TiRhNi2 (P63/mmc)

The starting structure is that of NbRh3 (P63/mmc), with the Rh on one of its sites replaced by Ni, and Nb replaced by Ti.

VASP relaxed the atoms and the lattice in PBE, with PBE PAW potentials (Ti_pv, Ni_pv, Rh_pv), a 520 eV cutoff, Gaussian smearing of 0.1 eV and 6×6×2 k-points along the computed cell's own vectors. The spins are collinear and spin–orbit coupling is left out, so no moment has an orbital part. An atom's moment is the part within a sphere round it, so the atoms' moments needn't add up to the cell's.

Computing times, on virtual CPUs of a shared Intel Xeon server
Method | k-points | Work | Runs | Total CPU time
PBE (VASP) | 6×6×2 | 1 cell of 24 atoms, relaxed | 4 | 6.2 h
A total includes any relaxation, mostly from another method's geometry, and further runs for band edges, spin states, other properties or references, whose cells and meshes can differ.

The PBE formation energy is against the pure elements, each relaxed by the same method, and has no fitted corrections. In a test on known compounds, such values lay typically 0.05 eV per atom from measured enthalpies, and over 0.18 in one case of ten. It doesn't show whether the crystal is stable against other compounds.

The crystal is hexagonal, P63/mmc (No. 194), with a = 5.288 Å, c = 12.605 Å. These and the sites are of the conventional cell, and the computed one has 24 atoms.

Element | Site | Position | Spin moment in PBE (μB)
Ti | 2b | 0, 0, 1/4 | 0.00
Ti | 4f | 1/3, 2/3, 0.0860 | 0.00
Ni | 12k | 0.3266, 0.1633, 0.0795 | 0.00
Rh | 6h | 0.5041, 0.0082, 1/4 | 0.00

Net spin moment of the 24-atom cell: PBE gives 0.00 μB
Formation energy: PBE gives −0.500 eV/atom
Volume: PBE gives 12.72 Å³ per atom

In PBE the state given has no atom with a moment of 0.1 μB or more, and no gap or one of under 0.1 eV. Its spins started with sizes of 1.5 μB on Ni. The crystal was first relaxed from a start with parallel spins, and two other patterns of signs were then tried at that geometry. Both ended with much the same moments as the first. An order that wasn't tried may lie lower. The relaxation kept the symmetry of the atoms and their starting spins. Any distortions of under 0.02 Å were then averaged out.